Crystal record: MnPd2O6 (P-31m)

The starting structure is a calculated one from the Alexandria database (agm003505374).

How was it computed?
r2SCAN+rVV10: meta-GGA DFT (our DFT code), gave the structure
HSE06: hybrid DFT (our DFT code), at the r2SCAN+rVV10 geometry
rVV10: plane-wave DFT (our DFT code), relaxed for itself
OFR2: meta-GGA DFT (VASP), at the r2SCAN+rVV10 geometry

Computing times, on virtual CPUs of a shared AMD EPYC server
Method | k-points | One run
r2SCAN+rVV10 (our DFT code) | 6×6×6 | 42 s on 1 CPU
r2SCAN+rVV10 (VASP) | 6×6×6 | not given
rVV10 (our DFT code) | 6×6×6 | 36 s on 1 CPU
OFR2 (VASP) | 6×6×6 | not given
r2SCAN (VASP) | 6×6×6 | not given
HSE12 (our DFT code) | 4×4×4 | 61 s on 2 CPUs
HSE06 (our DFT code) | 4×4×4 | 58 s on 2 CPUs
PBEsol+DMFT (w2dynamics) | 8×8×8 | not given
One run is the wall time to compute the 9-atom cell from scratch, at fixed geometry with those k-points, plus any analysis of its bands, orbitals and charges, which differs between methods. Semilocal runs correct the energies, forces and stresses of HSE12 (our DFT code) and HSE06 (our DFT code) for a coarse k-mesh, and a single run's time leaves them out. DMFT's k-points and times are for primitive cells, which can have fewer atoms, and one run covers its bands and all the iterations of its loop.

The formation energy's elemental references include antiferromagnetic fcc Mn. OFR2 is an orbital-free form of r2SCAN, made for metals, which takes the density's Laplacian in place of the kinetic energy density. OFR2 typically makes a semiconductor's gap 1.0 eV too narrow. The HSE06 k-mesh is coarse, which can put its gap about 0.05 eV off. Bulk MnPd2O6 was computed with parallel spins. At its relaxed geometry under rVV10, the lower of two antiparallel starts ends within 15 meV per magnetic atom, so the true order is left open.

Where are the atoms?
Trigonal, P-31m (No. 162), with a = 5.163 Å, c = 4.269 Å
O 6k (0, 0.3208, 0.226)
Mn 1a (0, 0, 0)
Pd 2c (1/3, 2/3, 0)

Mn has 6 O at 1.92 Å; Pd has 6 O at 2.00 Å.

What does the calculation predict?
Property | r2SCAN+rVV10 | HSE06 | rVV10 | OFR2
Band gap (eV) | 1.17 | 2.59 | 0.61 | 0.86
Formation energy (eV/atom) | −0.967 | n/a | −0.917 | n/a
Spin moment per atom (μB) | 0.33 | 0.33 | 0.33 | 0.33
Volume per atom (Å³) | 10.95 | n/a | 11.37 | n/a
Bulk modulus (GPa) | n/a | n/a | 76 | n/a
Harmonic-mean electron mass (m_e) | 0.740 | 0.744 | 0.692 | 0.747
Harmonic-mean hole mass (m_e) | 3.04 | n/a | 3.14 | 3.10

In r2SCAN+rVV10 the valence edge is mainly O p and Pd d; the conduction edge is mainly Pd d and O p. Dynamical mean-field theory (PBEsol+DMFT in w2dynamics; U = 6.8 eV and J = 0.76 eV on Mn d; U = 5.2 eV and J = 0.7 eV on Pd d; a static U of 8 eV on O p) describes the paramagnet at 600 K. Such results depend on U and J, and a gap is typically 0.6 eV off. The paramagnet is an insulator, whose states are 56% Mn and Pd d just below the gap and 61% just above. It has a gap of about 1.6 eV and unscreened d moments of up to 2.9 μB.

What is known of its stability?
At 0 K, rVV10 finds no imaginary vibration at the zone centre.